Relaxed structures: Nb2VN3

Biaxial strain was applied to Nb2VN3 in the (0001) plane. Positive strain is tensile. The atoms and the rest of the lattice relaxed, so that the only stress is the imposed one.

Nb2VN3 (P-6m2), +1.2% biaxial strain in the (0001) plane, relaxed in r2SCAN (VASP):
{"group": "P-6m2", "cell": {"a": 2.927, "c": 16.728}, "sites": [["N", "1c", "1/3", "2/3", 0], ["N", "1d", "1/3", "2/3", 0.5], ["N", "2h", "1/3", "2/3", 0.1722], ["N", "2h", "1/3", "2/3", 0.3445], ["Nb", "2i", "2/3", "1/3", 0.0862], ["Nb", "2i", "2/3", "1/3", 0.2588], ["V", "2i", "2/3", "1/3", 0.4227]]}

Nb2VN3 (P-6m2), +1.2% biaxial strain in the (0001) plane, relaxed in PBEsol (VASP):
{"group": "P-6m2", "cell": {"a": 2.908, "c": 16.607}, "sites": [["N", "1c", "1/3", "2/3", 0], ["N", "1d", "1/3", "2/3", 0.5], ["N", "2h", "1/3", "2/3", 0.1722], ["N", "2h", "1/3", "2/3", 0.3445], ["Nb", "2i", "2/3", "1/3", 0.0862], ["Nb", "2i", "2/3", "1/3", 0.2589], ["V", "2i", "2/3", "1/3", 0.4226]]}

Nb2VN3 (P-6m2), +2.4% biaxial strain in the (0001) plane, relaxed in r2SCAN (VASP):
{"group": "P-6m2", "cell": {"a": 2.962, "c": 16.669}, "sites": [["N", "1c", "1/3", "2/3", 0], ["N", "1d", "1/3", "2/3", 0.5], ["N", "2h", "1/3", "2/3", 0.172], ["N", "2h", "1/3", "2/3", 0.3439], ["Nb", "2i", "2/3", "1/3", 0.0862], ["Nb", "2i", "2/3", "1/3", 0.2587], ["V", "2i", "2/3", "1/3", 0.4226]]}

Nb2VN3 (P-6m2), +2.4% biaxial strain in the (0001) plane, relaxed in PBEsol (VASP):
{"group": "P-6m2", "cell": {"a": 2.942, "c": 16.544}, "sites": [["N", "1c", "1/3", "2/3", 0], ["N", "1d", "1/3", "2/3", 0.5], ["N", "2h", "1/3", "2/3", 0.172], ["N", "2h", "1/3", "2/3", 0.344], ["Nb", "2i", "2/3", "1/3", 0.0862], ["Nb", "2i", "2/3", "1/3", 0.2587], ["V", "2i", "2/3", "1/3", 0.4226]]}

Nb2VN3 (P-6m2), +3.6% biaxial strain in the (0001) plane, relaxed in r2SCAN (VASP):
{"group": "P-6m2", "cell": {"a": 2.997, "c": 16.614}, "sites": [["N", "1c", "1/3", "2/3", 0], ["N", "1d", "1/3", "2/3", 0.5], ["N", "2h", "1/3", "2/3", 0.1719], ["N", "2h", "1/3", "2/3", 0.3433], ["Nb", "2i", "2/3", "1/3", 0.0861], ["Nb", "2i", "2/3", "1/3", 0.2586], ["V", "2i", "2/3", "1/3", 0.4225]]}

Nb2VN3 (P-6m2), +3.6% biaxial strain in the (0001) plane, relaxed in PBEsol (VASP):
{"group": "P-6m2", "cell": {"a": 2.977, "c": 16.487}, "sites": [["N", "1c", "1/3", "2/3", 0], ["N", "1d", "1/3", "2/3", 0.5], ["N", "2h", "1/3", "2/3", 0.1719], ["N", "2h", "1/3", "2/3", 0.3434], ["Nb", "2i", "2/3", "1/3", 0.0861], ["Nb", "2i", "2/3", "1/3", 0.2586], ["V", "2i", "2/3", "1/3", 0.4225]]}

Nb2VN3 (P-6m2), +3.6% biaxial strain in the (0001) plane, other dimensions held, relaxed in r2SCAN (VASP):
{"group": "P-6m2", "cell": {"a": 2.997, "c": 16.792}, "sites": [["N", "1c", "1/3", "2/3", 0], ["N", "1d", "1/3", "2/3", 0.5], ["N", "2h", "1/3", "2/3", 0.1718], ["N", "2h", "1/3", "2/3", 0.3433], ["Nb", "2i", "2/3", "1/3", 0.0861], ["Nb", "2i", "2/3", "1/3", 0.2585], ["V", "2i", "2/3", "1/3", 0.4225]]}

Nb2VN3 (P-6m2), +3.6% biaxial strain in the (0001) plane, other dimensions held, relaxed in PBEsol (VASP):
{"group": "P-6m2", "cell": {"a": 2.977, "c": 16.675}, "sites": [["N", "1c", "1/3", "2/3", 0], ["N", "1d", "1/3", "2/3", 0.5], ["N", "2h", "1/3", "2/3", 0.1718], ["N", "2h", "1/3", "2/3", 0.3434], ["Nb", "2i", "2/3", "1/3", 0.0861], ["Nb", "2i", "2/3", "1/3", 0.2585], ["V", "2i", "2/3", "1/3", 0.4225]]}
